Mn2AlSi (P4/mmm)

The starting structure is a calculated one from the Alexandria database (agm005705255).

How was it computed?
The geometry is from r2SCAN (our DFT code, 500 eV cutoff) under symmetry constraints. Single-point runs followed with the hybrid HSE06 (our DFT code). Values from PBEsol (our DFT code) and the machine-learned potential PET-OMat-S follow a separate relaxation.

Computing times, on virtual CPUs of a shared Intel Xeon server
Method | k-points | One run
r2SCAN (our DFT code) | 13×13×7 | 75 s on 1 CPU
r2SCAN (VASP) | 13×13×7 | not given
PBEsol (our DFT code) | 13×13×7 | 34 s on 1 CPU
MS-PBEl (VASP) | 13×13×7 | not given
r2SCAN+rVV10 (our DFT code) | 13×13×7 | 42 s on 1 CPU
HSE06 (our DFT code) | 12×12×7 | 66 s on 6 CPUs
HISS (our DFT code) | 12×12×7 | 53 s on 6 CPUs
PET-OMat-S | n/a | under 1 s on 1 CPU
PBEsol+DMFT (w2dynamics) | 12×12×6 | not given
One run is the wall time to compute the 4-atom cell from scratch, at fixed geometry with those k-points, plus any analysis of its bands, orbitals and charges, which differs between methods. DMFT's k-points and times are for primitive cells, which can have fewer atoms, and one run covers its bands and all the iterations of its loop.

r2SCAN tends to overstate a metal's moments. The formation energy's elemental references include antiferromagnetic fcc Mn. HSE06 tends to make a metal's bands too wide and its moments too large, so a GGA is often nearer to measurement. The density of states is a broadened average over interpolated bands, and can be 20% or more from the value at the Fermi level itself. Bulk Mn2AlSi was computed with parallel spins. At its relaxed geometry under PBEsol, the lower of two antiparallel starts ends within 15 meV per magnetic atom, so the true order is left open.

Where are the atoms?
{"space_group": "P4/mmm (No. 123)", "abc_angstrom": [2.919, 2.919, 5.466], "angles": [90, 90, 90], "sites": [["Al", "1c", 0.5, 0.5, 0], ["Si", "1d", 0.5, 0.5, 0.5], ["Mn", "2g", 0, 0, 0.2723]]}

What is known of its stability?
At 0 K, PBEsol finds no imaginary vibration at the zone centre.

What does the calculation predict?
Property | r2SCAN | HSE06 | PBEsol | PET-OMat-S
Formation energy (eV/atom) | −0.186 | n/a | −0.354 | −0.348
Spin moment per atom (μB) | 0.68 | 0.72 | 0.63 | n/a
Volume per atom (Å³) | 11.64 | n/a | 11.52 | 11.90
Bulk modulus (GPa) | n/a | n/a | 197 | 166
Density of states at E_F (states/eV per atom) | 0.71 | 0.31 | 0.96 | n/a
Shear modulus (GPa) | n/a | n/a | 79 | 77

It has no band gap in r2SCAN, and the states at the Fermi level are mainly Mn d. It has none in HSE06 or HISS either. The hybrid HISS in our DFT code disagrees on the spin moment per atom, giving 1.52 μB. Dynamical mean-field theory (PBEsol+DMFT in w2dynamics; U = 6 eV and J = 0.76 eV on Mn d) describes the paramagnet at 600 K. Such results depend on U and J. The paramagnet is a metal whose quasiparticles are damped, so its mass enhancement is rough. It has a mass enhancement of 2.3 and unscreened d moments of up to 1.1 μB.